Relaxed structures: WSi2

In WSi2, one W atom in 9 was replaced by As, Rh or La. All runs used one cell of 27 atoms, in which the atoms and the lattice relaxed.

As substituting for W in WSi2 (P6222), 1 in 9, relaxed in r2SCAN:
27
Lattice="-6.9645 4.0134 0.0257 6.9651 4.0143 0.0348 2.317 -4.0636 -6.6342" pbc="T T T"
Si 0.145 -1.466 -6.577
Si 4.594 -1.272 -6.602
W 6.928 -0.058 -6.587
Si 2.396 2.72 -6.579
Si 1.06 -0.651 -4.405
Si 3.448 0.627 -4.397
Si -1.232 0.652 -4.362
W -3.517 1.972 -4.423
W 5.716 1.971 -4.385
Si -1.253 3.303 -4.381
Si 3.46 3.323 -4.439
Si 1.152 4.612 -4.36
W 1.095 1.969 -4.319
W -1.249 1.986 -2.196
W 3.413 1.962 -2.158
Si -3.549 3.265 -2.243
Si 1.135 3.329 -2.173
Si 5.78 3.328 -2.17
Si -1.239 4.612 -2.198
Si 3.402 4.635 -2.172
W 1.135 5.979 -2.193
Si 1.101 0.601 -2.147
Si 0.038 1.225 0.005
W -0.028 4.024 0.028
As -4.046 4.124 -0.042
Si 2.278 5.306 0.033
Si -2.102 5.472 0.013

As substituting for W in WSi2 (P6222), 1 in 9, relaxed in PBEsol:
27
Lattice="-6.9492 4.0083 0.0277 6.9485 4.0071 0.0364 2.3125 -4.0607 -6.6289" pbc="T T T"
Si 0.139 -1.463 -6.577
Si 4.591 -1.288 -6.597
W 6.913 -0.06 -6.582
Si 2.383 2.707 -6.571
Si 1.066 -0.654 -4.4
Si 3.439 0.628 -4.395
Si -1.214 0.655 -4.358
W -3.507 1.97 -4.417
W 5.706 1.969 -4.384
Si -1.245 3.306 -4.373
Si 3.452 3.321 -4.428
Si 1.149 4.607 -4.356
W 1.098 1.965 -4.315
W -1.239 1.983 -2.197
W 3.408 1.963 -2.16
Si -3.531 3.264 -2.233
Si 1.131 3.323 -2.169
Si 5.768 3.323 -2.167
Si -1.237 4.61 -2.188
Si 3.399 4.624 -2.173
W 1.131 5.968 -2.184
Si 1.108 0.6 -2.144
Si 0.043 1.231 0.004
W -0.029 4.018 0.028
As -4.091 4.087 -0.022
Si 2.279 5.298 0.029
Si -2.126 5.45 0.024

As substituting for W in WSi2 (P6222), 1 in 9, relaxed in r2SCAN+rVV10:
27
Lattice="-6.9503 4.0066 0.0255 6.9503 4.0065 0.0356 2.312 -4.0569 -6.6243" pbc="T T T"
Si 0.142 -1.463 -6.568
Si 4.585 -1.272 -6.592
W 6.913 -0.059 -6.577
Si 2.39 2.715 -6.569
Si 1.058 -0.651 -4.398
Si 3.44 0.626 -4.391
Si -1.227 0.651 -4.357
W -3.511 1.969 -4.414
W 5.705 1.966 -4.377
Si -1.25 3.298 -4.373
Si 3.453 3.318 -4.433
Si 1.149 4.604 -4.354
W 1.094 1.965 -4.313
W -1.245 1.982 -2.193
W 3.407 1.959 -2.156
Si -3.54 3.261 -2.237
Si 1.132 3.322 -2.169
Si 5.768 3.321 -2.166
Si -1.237 4.604 -2.193
Si 3.395 4.625 -2.169
W 1.131 5.967 -2.188
Si 1.099 0.599 -2.143
Si 0.038 1.225 0.006
W -0.028 4.016 0.027
As -4.047 4.114 -0.041
Si 2.274 5.297 0.033
Si -2.102 5.46 0.014

As substituting for W in WSi2 (P6222), 1 in 9, relaxed in HSE06:
27
Lattice="-6.9582 4.0123 0.0224 6.957 4.0101 0.0365 2.3131 -4.0602 -6.6135" pbc="T T T"
Si 0.132 -1.457 -6.565
Si 4.59 -1.27 -6.578
W 6.92 -0.062 -6.561
Si 2.397 2.721 -6.561
Si 1.054 -0.65 -4.394
Si 3.44 0.626 -4.382
Si -1.229 0.654 -4.355
W -3.512 1.969 -4.413
W 5.703 1.97 -4.367
Si -1.253 3.305 -4.365
Si 3.462 3.321 -4.439
W 1.093 1.966 -4.3
Si 1.157 4.605 -4.348
W -1.255 1.987 -2.193
Si -3.542 3.259 -2.235
Si 1.132 3.326 -2.165
Si 5.776 3.329 -2.163
Si -1.244 4.609 -2.189
Si 3.4 4.625 -2.168
W 1.135 5.976 -2.189
Si 1.099 0.6 -2.138
W 3.408 1.956 -2.146
As -4.062 4.13 -0.051
Si 0.041 1.228 0.003
W -0.03 4.022 0.027
Si 2.281 5.305 0.031
Si -2.109 5.465 0.024

Rh substituting for W in WSi2 (P6222), 1 in 9, relaxed in r2SCAN:
27
Lattice="-6.8489 4.0076 -0.0216 6.8489 4.0076 0.0216 2.2622 -4.0076 -6.5884" pbc="T T T"
Si 2.245 -2.675 -6.563
Si -0.023 -1.301 -6.564
W 6.85 -0.02 -6.558
Si 1.087 -0.673 -4.385
Si 3.429 0.624 -4.381
Si -1.157 0.653 -4.393
W -3.436 1.996 -4.375
W 1.131 1.99 -4.401
W 5.652 1.96 -4.376
Si -1.201 3.325 -4.398
Si 3.461 3.334 -4.438
Si 1.167 4.632 -4.375
Si 1.136 0.653 -2.202
W -1.151 1.99 -2.194
W 3.415 1.996 -2.221
Si -3.482 3.334 -2.157
Si 1.181 3.325 -2.198
Si 5.741 3.335 -2.189
Si -1.188 4.632 -2.22
Si 3.399 4.632 -2.193
W 1.176 5.968 -2.198
Si 2.283 2.752 0.007
W -0.022 3.988 -0.016
Rh -4.566 4.351 -0.014
Si -2.266 5.34 -0.033
Si 2.283 5.284 0.007
Si 0.003 6.714 -0.031

Rh substituting for W in WSi2 (P6222), 1 in 9, relaxed in PBEsol:
27
Lattice="-6.8409 4.0025 -0.025 6.8409 4.0025 0.025 2.2563 -4.0025 -6.5813" pbc="T T T"
Si 2.239 -2.669 -6.556
Si -0.03 -1.298 -6.559
W 6.837 -0.018 -6.549
Si 1.085 -0.673 -4.379
Si 3.421 0.622 -4.376
Si -1.158 0.652 -4.392
W -3.433 1.991 -4.373
W 1.126 1.988 -4.397
W 5.642 1.958 -4.369
Si -1.2 3.32 -4.394
Si 3.453 3.329 -4.432
Si 1.159 4.627 -4.37
Si 1.133 0.652 -2.197
W -1.15 1.988 -2.192
W 3.409 1.991 -2.216
Si -3.477 3.329 -2.157
Si 1.176 3.32 -2.195
Si 5.732 3.33 -2.185
Si -1.183 4.627 -2.219
Si 3.396 4.625 -2.189
W 1.175 5.96 -2.195
Si 2.28 2.746 0.008
W -0.021 3.984 -0.016
Rh -4.561 4.33 -0.017
Si -2.263 5.336 -0.034
Si 2.28 5.29 0.008
Si 0.006 6.707 -0.031

Rh substituting for W in WSi2 (P6222), 1 in 9, relaxed in r2SCAN+rVV10:
27
Lattice="-6.8366 3.9993 -0.0226 6.8366 3.9993 0.0226 2.2572 -3.9993 -6.5796" pbc="T T T"
Si 2.24 -2.669 -6.554
Si -0.026 -1.298 -6.556
W 6.836 -0.019 -6.549
Si 1.085 -0.671 -4.379
Si 3.422 0.623 -4.376
Si -1.155 0.651 -4.388
W -3.43 1.992 -4.37
W 1.128 1.986 -4.396
W 5.641 1.956 -4.368
Si -1.199 3.318 -4.393
Si 3.453 3.328 -4.432
Si 1.163 4.622 -4.369
Si 1.133 0.651 -2.199
W -1.15 1.986 -2.191
W 3.409 1.992 -2.217
Si -3.475 3.327 -2.155
Si 1.177 3.318 -2.195
Si 5.73 3.328 -2.185
Si -1.185 4.622 -2.218
Si 3.393 4.622 -2.189
W 1.173 5.955 -2.196
Si 2.279 2.745 0.008
W -0.021 3.981 -0.015
Rh -4.558 4.335 -0.015
Si -2.262 5.329 -0.033
Si 2.279 5.277 0.008
Si 0.004 6.701 -0.031

Rh substituting for W in WSi2 (P6222), 1 in 9, relaxed in HSE06:
27
Lattice="-6.8415 4.0109 -0.0253 6.8415 4.0109 0.0253 2.2561 -4.0109 -6.5629" pbc="T T T"
Si 2.245 -2.673 -6.539
Si -0.035 -1.295 -6.539
W 6.841 -0.023 -6.529
Si 1.081 -0.676 -4.366
Si 3.427 0.62 -4.361
Si -1.155 0.653 -4.38
W -3.432 1.996 -4.358
W 1.131 1.99 -4.386
W 5.646 1.957 -4.351
Si -1.202 3.325 -4.382
Si 3.47 3.332 -4.423
Si 1.173 4.627 -4.36
Si 1.13 0.653 -2.192
W -1.155 1.99 -2.185
W 3.407 1.996 -2.214
Si 1.178 3.325 -2.189
Si 5.736 3.334 -2.18
Si -1.198 4.627 -2.211
Si 3.39 4.631 -2.185
W 1.171 5.968 -2.195
Si -3.495 3.332 -2.149
Si 2.281 2.761 0.008
W -0.024 3.988 -0.017
Rh -4.561 4.391 -0.017
Si -2.269 5.349 -0.032
Si 2.281 5.291 0.008
Si 0.011 6.727 -0.033

La substituting for W in WSi2 (P6222), 1 in 9, relaxed in r2SCAN:
27
Lattice="-7.1079 4.0592 -0.0084 7.1079 4.0592 0.0084 2.3612 -4.0592 -6.6314" pbc="T T T"
W 7.089 0.001 -6.614
Si 0.111 1.345 -6.613
Si 2.25 2.707 -6.629
W -3.56 2.037 -4.454
Si 1.185 -0.673 -4.424
Si -1.072 0.682 -4.35
Si 3.567 0.686 -4.422
W 1.203 2.039 -4.359
W 5.902 2.013 -4.41
Si -1.23 3.409 -4.426
Si 1.193 4.71 -4.406
Si 3.468 3.368 -4.306
Si 1.064 0.682 -2.284
W -1.211 2.039 -2.276
Si -3.477 3.368 -2.328
W 3.552 2.037 -2.18
Si 1.222 3.409 -2.208
Si 5.914 3.386 -2.201
Si -1.201 4.71 -2.228
Si 3.533 4.745 -2.204
W 1.198 6.072 -2.216
Si -0.119 1.345 -0.021
Si -2.258 2.707 -0.006
Si 2.369 2.847 0.003
La -4.739 4.058 -0.006
W 0.011 4.06 -0.012
Si 2.369 5.274 0.003

La substituting for W in WSi2 (P6222), 1 in 9, relaxed in PBEsol:
27
Lattice="-7.0854 4.0501 -0.0063 7.0854 4.0501 0.0063 2.3556 -4.0501 -6.6218" pbc="T T T"
W 7.069 0.001 -6.609
Si 0.102 1.343 -6.604
Si 2.258 2.702 -6.615
Si 1.179 -0.671 -4.421
Si 3.556 0.683 -4.416
W -3.544 2.03 -4.446
W 1.196 2.035 -4.358
W 5.884 2.011 -4.404
Si -1.218 3.399 -4.419
Si 1.19 4.7 -4.402
Si -1.084 0.679 -4.344
Si 3.468 3.362 -4.306
Si 1.078 0.679 -2.279
W -1.202 2.035 -2.266
Si -3.474 3.362 -2.317
W 3.538 2.03 -2.178
Si 1.212 3.399 -2.205
Si 5.9 3.379 -2.197
Si -1.196 4.7 -2.222
Si 3.524 4.733 -2.201
W 1.195 6.061 -2.214
Si -0.109 1.343 -0.02
Si -2.264 2.702 -0.009
Si 2.362 2.83 0.002
La -4.724 4.049 -0.004
W 0.01 4.051 -0.009
Si 2.362 5.275 0.002

La substituting for W in WSi2 (P6222), 1 in 9, relaxed in r2SCAN+rVV10:
27
Lattice="-7.0929 4.0512 -0.008 7.0929 4.0512 0.008 2.3565 -4.0512 -6.6214" pbc="T T T"
W 7.075 0.001 -6.605
Si 0.109 1.342 -6.603
Si 2.248 2.703 -6.618
Si 1.182 -0.672 -4.418
Si 3.56 0.684 -4.416
W -3.551 2.032 -4.447
W 1.2 2.035 -4.354
W 5.89 2.01 -4.403
Si -1.227 3.401 -4.419
Si 1.191 4.701 -4.4
Si -1.072 0.68 -4.344
Si 3.462 3.362 -4.301
Si 1.064 0.68 -2.28
W -1.207 2.035 -2.27
Si -3.47 3.362 -2.323
W 3.544 2.032 -2.178
Si 1.219 3.401 -2.205
Si 5.903 3.38 -2.198
Si -1.199 4.701 -2.224
Si 3.525 4.735 -2.2
W 1.196 6.061 -2.213
Si -0.117 1.342 -0.021
Si -2.255 2.703 -0.006
Si 2.364 2.84 0.003
La -4.729 4.049 -0.005
W 0.01 4.052 -0.011
Si 2.364 5.266 0.003

La substituting for W in WSi2 (P6222), 1 in 9, relaxed in HSE06:
27
Lattice="-7.0952 4.0528 -0.0093 7.0952 4.0528 0.0093 2.3561 -4.0528 -6.6114" pbc="T T T"
W 7.08 0.001 -6.594
Si 0.1 1.342 -6.589
Si 2.252 2.702 -6.608
Si 1.18 -0.67 -4.41
Si 3.557 0.686 -4.406
W -3.555 2.035 -4.443
W 5.888 2.011 -4.397
Si -1.228 3.404 -4.414
Si 1.195 4.698 -4.395
Si -1.078 0.686 -4.342
W 1.205 2.034 -4.346
Si 3.468 3.363 -4.293
Si 1.069 0.686 -2.273
W -1.214 2.034 -2.269
Si -3.477 3.363 -2.321
W 3.546 2.035 -2.171
Si 1.219 3.404 -2.201
Si 5.906 3.383 -2.195
Si -1.203 4.698 -2.22
Si 3.53 4.739 -2.199
W 1.198 6.064 -2.209
Si -0.109 1.342 -0.025
Si -2.261 2.702 -0.007
Si 2.365 2.836 0.003
La -4.73 4.049 -0.006
W 0.006 4.054 -0.011
Si 2.365 5.269 0.003
